Relaxed structures: Hg3ZnSe2TeS

Biaxial strain was applied to Hg3ZnSe2TeS in the (001) plane. Positive strain is tensile. Indices refer to the conventional cell of the ordered crystal (Pm). The atoms and the rest of the lattice relaxed, so that the only stress is the imposed one.

Hg3ZnSe2TeS (Pm), relaxed in WC (ABINIT):
{"group": "Pm", "cell": {"a": 7.402, "b": 4.275, "c": 7.45, "beta": 109.67}, "sites": [["Hg", "1a", 0.0198, 0, 0.0093], ["Hg", "1a", 0.5003, 0, 0.4814], ["Hg", "1b", 0.4914, 0.5, 0.025], ["S", "1b", 0.6466, 0.5, 0.3848], ["Se", "1a", 0.1128, 0, 0.3871], ["Se", "1b", 0.1156, 0.5, 0.8484], ["Te", "1a", 0.6245, 0, 0.8741], ["Zn", "1b", 0.989, 0.5, 0.4897]]}

Hg3ZnSe2TeS (Pm), relaxed in AM05 (SIESTA):
{"group": "Pm", "cell": {"a": 7.443, "b": 4.319, "c": 7.496, "beta": 109.75}, "sites": [["Hg", "1a", 0.0242, 0, 0.0157], ["Hg", "1a", 0.5068, 0, 0.4827], ["Hg", "1b", 0.4875, 0.5, 0.0173], ["S", "1b", 0.6408, 0.5, 0.3788], ["Se", "1a", 0.1173, 0, 0.3916], ["Se", "1b", 0.112, 0.5, 0.8509], ["Te", "1a", 0.6269, 0, 0.8754], ["Zn", "1b", 0.9844, 0.5, 0.4875]]}

Hg3ZnSe2TeS (Pm), -2% biaxial strain in the (001) plane, relaxed in PBEsol (VASP) (doubtful):
{"group": "Pm", "cell": {"a": 7.252, "b": 4.19, "c": 7.54, "beta": 108.87}, "sites": [["Hg", "1a", 0.0179, 0, 0.994], ["Hg", "1a", 0.4846, 0, 0.4862], ["Hg", "1b", 0.5111, 0.5, 0.0475], ["S", "1b", 0.6449, 0.5, 0.3951], ["Se", "1a", 0.1, 0, 0.3704], ["Se", "1b", 0.1297, 0.5, 0.8428], ["Te", "1a", 0.6206, 0, 0.8716], ["Zn", "1b", 0.9912, 0.5, 0.4924]]}

Hg3ZnSe2TeS (Pm), -2% biaxial strain in the (001) plane, relaxed in AM05 (SIESTA):
{"group": "Pm", "cell": {"a": 7.293, "b": 4.233, "c": 7.595, "beta": 108.97}, "sites": [["Hg", "1a", 0.029, 0, 0.0144], ["Hg", "1a", 0.5096, 0, 0.4954], ["Hg", "1b", 0.485, 0.5, 0.0275], ["S", "1b", 0.6389, 0.5, 0.3792], ["Se", "1a", 0.1165, 0, 0.3826], ["Se", "1b", 0.1094, 0.5, 0.8396], ["Te", "1a", 0.6272, 0, 0.8785], ["Zn", "1b", 0.9844, 0.5, 0.4827]]}

Hg3ZnSe2TeS (Pm), -1% biaxial strain in the (001) plane, relaxed in PBEsol (VASP):
{"group": "Pm", "cell": {"a": 7.326, "b": 4.232, "c": 7.495, "beta": 109.3}, "sites": [["Hg", "1a", 0.0185, 0, 0.006], ["Hg", "1a", 0.4969, 0, 0.4844], ["Hg", "1b", 0.497, 0.5, 0.0318], ["S", "1b", 0.6457, 0.5, 0.3864], ["Se", "1a", 0.1098, 0, 0.3815], ["Se", "1b", 0.1188, 0.5, 0.8464], ["Te", "1a", 0.6228, 0, 0.8726], ["Zn", "1b", 0.9904, 0.5, 0.491]]}

Hg3ZnSe2TeS (Pm), -1% biaxial strain in the (001) plane, relaxed in AM05 (SIESTA):
{"group": "Pm", "cell": {"a": 7.368, "b": 4.276, "c": 7.544, "beta": 109.36}, "sites": [["Hg", "1a", 0.027, 0, 0.0177], ["Hg", "1a", 0.5103, 0, 0.4886], ["Hg", "1b", 0.4845, 0.5, 0.0196], ["S", "1b", 0.6397, 0.5, 0.377], ["Se", "1a", 0.1183, 0, 0.3893], ["Se", "1b", 0.1088, 0.5, 0.8458], ["Te", "1a", 0.6274, 0, 0.8765], ["Zn", "1b", 0.984, 0.5, 0.4855]]}

Hg3ZnSe2TeS (Pm), +1% biaxial strain in the (001) plane, relaxed in PBEsol (VASP):
{"group": "Pm", "cell": {"a": 7.393, "b": 4.318, "c": 7.474, "beta": 110.04}, "sites": [["Hg", "1a", 0.0122, 0, 0.0186], ["Hg", "1a", 0.4804, 0, 0.505], ["Hg", "1b", 0.0155, 0.5, 0.487], ["S", "1b", 0.3817, 0.5, 0.6464], ["Se", "1a", 0.3929, 0, 0.1164], ["Se", "1b", 0.8521, 0.5, 0.1131], ["Te", "1a", 0.8759, 0, 0.6257], ["Zn", "1b", 0.4892, 0.5, 0.9878]]}

Hg3ZnSe2TeS (Pm), +1% biaxial strain in the (001) plane, relaxed in AM05 (SIESTA):
{"group": "Pm", "cell": {"a": 7.443, "b": 4.362, "c": 7.517, "beta": 110.07}, "sites": [["Hg", "1a", 0.0155, 0, 0.0229], ["Hg", "1a", 0.4789, 0, 0.5062], ["Hg", "1b", 0.0128, 0.5, 0.4871], ["S", "1b", 0.3791, 0.5, 0.6413], ["Se", "1a", 0.3953, 0, 0.1181], ["Se", "1b", 0.8546, 0.5, 0.113], ["Te", "1a", 0.8761, 0, 0.6276], ["Zn", "1b", 0.4877, 0.5, 0.9838]]}

Hg3ZnSe2TeS (Pm), +2% biaxial strain in the (001) plane, relaxed in PBEsol (VASP):
{"group": "Pm", "cell": {"a": 7.344, "b": 4.361, "c": 7.548, "beta": 110.38}, "sites": [["Hg", "1a", 0.0137, 0, 0.0187], ["Hg", "1a", 0.4793, 0, 0.5083], ["Hg", "1b", 0.0089, 0.5, 0.4831], ["S", "1b", 0.3804, 0.5, 0.6465], ["Se", "1a", 0.3973, 0, 0.1186], ["Se", "1b", 0.8542, 0.5, 0.1115], ["Te", "1a", 0.8782, 0, 0.6268], ["Zn", "1b", 0.4879, 0.5, 0.9864]]}

Hg3ZnSe2TeS (Pm), +2% biaxial strain in the (001) plane, relaxed in WC (ABINIT):
{"group": "Pm", "cell": {"a": 7.348, "b": 4.363, "c": 7.554, "beta": 110.41}, "sites": [["Hg", "1a", 0.0157, 0, 0.0201], ["Hg", "1a", 0.4789, 0, 0.5099], ["Hg", "1b", 0.008, 0.5, 0.4806], ["S", "1b", 0.3796, 0.5, 0.647], ["Se", "1a", 0.3988, 0, 0.1194], ["Se", "1b", 0.8534, 0.5, 0.1096], ["Te", "1a", 0.8786, 0, 0.627], ["Zn", "1b", 0.487, 0.5, 0.9863]]}

Hg3ZnSe2TeS (Pm), +2% biaxial strain in the (001) plane, relaxed in AM05 (SIESTA):
{"group": "Pm", "cell": {"a": 7.394, "b": 4.406, "c": 7.591, "beta": 110.44}, "sites": [["Hg", "1a", 0.0144, 0, 0.0214], ["Hg", "1a", 0.4752, 0, 0.5052], ["Hg", "1b", 0.0094, 0.5, 0.4874], ["S", "1b", 0.3801, 0.5, 0.6418], ["Se", "1a", 0.3979, 0, 0.1186], ["Se", "1b", 0.8579, 0.5, 0.1144], ["Te", "1a", 0.8767, 0, 0.6279], ["Zn", "1b", 0.4884, 0.5, 0.9833]]}

Hg3ZnSe2TeS (Pm), +2% biaxial strain in the (001) plane, other dimensions held, relaxed in PBEsol (VASP):
{"group": "Pm", "cell": {"a": 7.462, "b": 4.361, "c": 7.548, "beta": 110.04}, "sites": [["Hg", "1a", 0.0099, 0, 0.0175], ["Hg", "1a", 0.4816, 0, 0.5039], ["Hg", "1b", 0.0164, 0.5, 0.4892], ["S", "1b", 0.3819, 0.5, 0.6459], ["Se", "1a", 0.3907, 0, 0.1152], ["Se", "1b", 0.8533, 0.5, 0.1152], ["Te", "1a", 0.8761, 0, 0.6256], ["Zn", "1b", 0.4901, 0.5, 0.9875]]}

Hg3ZnSe2TeS (Pm), +2% biaxial strain in the (001) plane, other dimensions held, relaxed in AM05 (SIESTA):
{"group": "Pm", "cell": {"a": 7.513, "b": 4.406, "c": 7.591, "beta": 110.11}, "sites": [["Hg", "1a", 0.0112, 0, 0.0201], ["Hg", "1a", 0.4803, 0, 0.5048], ["Hg", "1b", 0.0154, 0.5, 0.49], ["S", "1b", 0.3807, 0.5, 0.6414], ["Se", "1a", 0.3913, 0, 0.117], ["Se", "1b", 0.8555, 0.5, 0.1157], ["Te", "1a", 0.8764, 0, 0.6265], ["Zn", "1b", 0.4892, 0.5, 0.9844]]}
